Relaxed structures: WMoRu6

One point defect at a time was put into WMoRu6: Ru vacancy (site 2 of 2); Mo-on-Ru antisite (site 2 of 2). The perfect cell has 24 atoms. Its lattice was held, and the atoms relaxed.

A neutral Ru vacancy (site 2 of 2) in WMoRu6 (P-6m2), 24-atom cell, relaxed in PBEsol (VASP):
23
Lattice="2.72 -4.7112 -4.3175 -5.4401 0 -4.3175 2.72 4.7112 -4.3175" pbc="T T T"
Ru 0.004 -1.562 -10.796
Ru -1.353 0.781 -10.794
Ru 1.355 0.778 -10.791
Ru -2.709 -3.142 -8.648
W -0.022 -3.128 -8.635
Ru -1.353 -0.795 -8.622
Ru 1.36 -0.791 -8.635
Ru 0.027 1.578 -8.632
W 2.705 1.558 -8.617
Mo -2.747 -1.565 -6.481
Mo 2.702 -1.55 -6.471
Ru -1.363 0.773 -6.471
Mo -0.024 3.155 -6.476
Ru 0.012 -1.554 -6.446
Ru 1.341 0.757 -6.447
Ru -4.075 -0.782 -4.318
Ru -1.347 -0.8 -4.325
Ru 0.02 1.567 -4.31
W 2.723 1.589 -4.336
Ru 1.367 3.899 -4.321
Ru 0.015 -1.54 -2.188
Ru -1.351 0.794 -2.164
Ru 1.352 0.767 -2.189

A neutral Mo-on-Ru antisite (site 2 of 2) in WMoRu6 (P-6m2), 24-atom cell, relaxed in PBEsol (VASP):
24
Lattice="2.72 -4.7112 -4.3175 -5.4401 0 -4.3175 2.72 4.7112 -4.3175" pbc="T T T"
Ru 0.007 -1.564 -10.777
Ru -1.353 0.781 -10.794
W 2.704 1.525 -8.659
W -0.013 -3.133 -8.635
Ru -1.385 -0.762 -8.643
Ru 1.356 -0.777 -8.614
Ru 4.083 -0.781 -8.638
W -2.688 1.607 -8.611
Ru -0.002 1.565 -8.632
Mo 2.748 -1.582 -6.561
Ru -1.362 -3.935 -6.493
Ru 0.013 -1.567 -6.47
Ru -1.356 0.773 -6.475
Ru 1.374 0.773 -6.458
Mo 0.002 3.14 -6.476
Mo -2.696 -1.588 -6.392
Ru 2.688 -3.131 -4.31
Ru -4.09 -0.786 -4.338
Ru -1.384 -0.771 -4.306
Mo 1.346 -0.777 -4.318
Ru -0.024 1.584 -4.329
Ru 0.018 -1.577 -2.177
Ru -1.348 0.788 -2.16
Ru 1.363 0.772 -2.165
